MgScTa (P3m1)

MgScTa was derived from MgScZr (P3m1) by replacing Zr by Ta.

Our DFT code relaxed the cell in r2SCAN, with our DFT code's soft PAW datasets, plane waves to 500 eV, Gaussian smearing of 0.1 eV. A copy was also relaxed with the hybrid HSE06 (our DFT code).

Computing times, on virtual CPUs of a shared AMD EPYC server
Method | k-points | One run
r2SCAN (our DFT code) | 13×13×5 | 33 s on 1 CPU
revTPSS (VASP) | 13×13×5 | not given
HSE12 (our DFT code) | 11×11×4 | 67 s on 2 CPUs
HSE06 (our DFT code) | 11×11×4 | 64 s on 2 CPUs
RPA@r2SCAN (VASP) | n/a | not given
One run is the wall time to compute the 3-atom cell from scratch, at fixed geometry with those k-points, plus any analysis of its bands, orbitals and charges, which differs between methods. The RPA's time for a cell covers about twenty starts of its program, on the primitive cell and several k-meshes, which count as one run.

The plasma energy is the unscreened one, from the bands' slopes on the Fermi surface, which was sampled on a fine grid of its own, and not on the k-mesh. It is not the plasmon's energy, which is shifted by transitions between bands. Among metals that have been measured, Drude fits to optical data mostly come within 10% of such values for simple and noble metals. They are up to about 40% lower for transition metals and their compounds, and lower still for strongly correlated ones. The mean over directions is a root mean square, and can be far from the value in any one direction: here the values in the basal plane and along c differ by a factor of up to 2.5. Spin-orbit coupling can matter with Ta: in tests on metals with 5d elements, it lowered the plasma energy by 5% typically and 17% at most. The resistivity is only the part that phonons cause in a perfect, ordered crystal, by the Boltzmann equation with harmonic phonons and no thermal expansion. ABINIT's is scaled to our DFT code's PBEsol plasma energy. In tests, half of 74 compounds measured 1.1 to 2 times r2SCAN's value, or 1.2 to 2.1 times PBEsol's, in part from their defects. A quarter measured more, carbides often several times as much, and a few about a third less than was computed. Spin-orbit coupling is left out, and can matter with Ta: in tests with Ta, W, Re, Ir and Pt, leaving it out put the resistivity 4 to 36% low. The mean over directions is the inverse of the mean conductivity, and is near a polycrystal's value. HSE06 tends to make a metal's bands too wide and its moments too large, so a GGA is often nearer to measurement.

The crystal is trigonal (P3m1). Its primitive cell in extended XYZ format, in Å:
3
Lattice="3.0879 0 0 -1.5439 2.6742 0 0 0 7.6226" pbc="T T T"
Mg 0 1.783 2.7
Sc 0 0 7.555
Ta 1.544 0.891 5.201

Property | r2SCAN | HSE06
Formation energy (eV/atom) | 0.164 | 0.134
Volume per atom (Å³) | 20.98 | 21.07
Resistivity from phonons at 300 K (mean over directions), in μΩ cm | 53 | n/a
Drude plasma energy (mean over directions), in eV | 2.95 | n/a

It has no band gap in r2SCAN, and the states at the Fermi level are mainly Ta d and Sc d. It has none in HSE12 or HSE06 either.

At 0 K, r2SCAN finds no imaginary vibration in a supercell of 150 atoms. In r2SCAN it is unstable against its elements. The RPA's numerical error is about 5 meV per atom in a crystal with a clear gap and 15 in one without, or at times three times that, so it doesn't resolve smaller differences. In RPA@r2SCAN (VASP), at the r2SCAN geometry, this crystal's formation energy from the elements is 0.169 eV/atom.